Relaxed structures: LaPt2Si2

Shear strain was applied to LaPt2Si2 between [001] and [110]. The strain is the decrease of the right angle between them, in hundredths of a radian. Indices refer to the conventional cell of the ordered crystal (P4/nmm). Only the atoms relaxed in the strained cells.

LaPt2Si2 (P4/nmm), +1.2% shear strain between [001] and [110], relaxed in PBE (GPAW):
{"group": "C2/m", "cell": {"a": 6.124, "b": 6.124, "c": 9.907, "beta": 90.69}, "sites": [["La", "4i", 0.249, 0.5, 0.2572], ["Pt", "4g", 0, 0.2516, 0], ["Pt", "4i", 0.2491, 0, 0.38], ["Si", "4h", 0, 0.2494, 0.5], ["Si", "4i", 0.2494, 0, 0.1293]]}

LaPt2Si2 (P4/nmm), +2.4% shear strain between [001] and [110], relaxed in PBE (GPAW):
{"group": "C2/m", "cell": {"a": 6.125, "b": 6.124, "c": 9.907, "beta": 91.38}, "sites": [["La", "4i", 0.248, 0.5, 0.2572], ["Pt", "4g", 0, 0.2532, 0], ["Pt", "4i", 0.2481, 0, 0.38], ["Si", "4h", 0, 0.2489, 0.5], ["Si", "4i", 0.2489, 0, 0.1293]]}

LaPt2Si2 (P4/nmm), +3.6% shear strain between [001] and [110], relaxed in PBE (GPAW):
{"group": "C2/m", "cell": {"a": 6.125, "b": 6.124, "c": 9.908, "beta": 92.06}, "sites": [["La", "4i", 0.247, 0.5, 0.2572], ["Pt", "4g", 0, 0.2547, 0], ["Pt", "4i", 0.2471, 0, 0.38], ["Si", "4h", 0, 0.2484, 0.5], ["Si", "4i", 0.2484, 0, 0.1293]]}
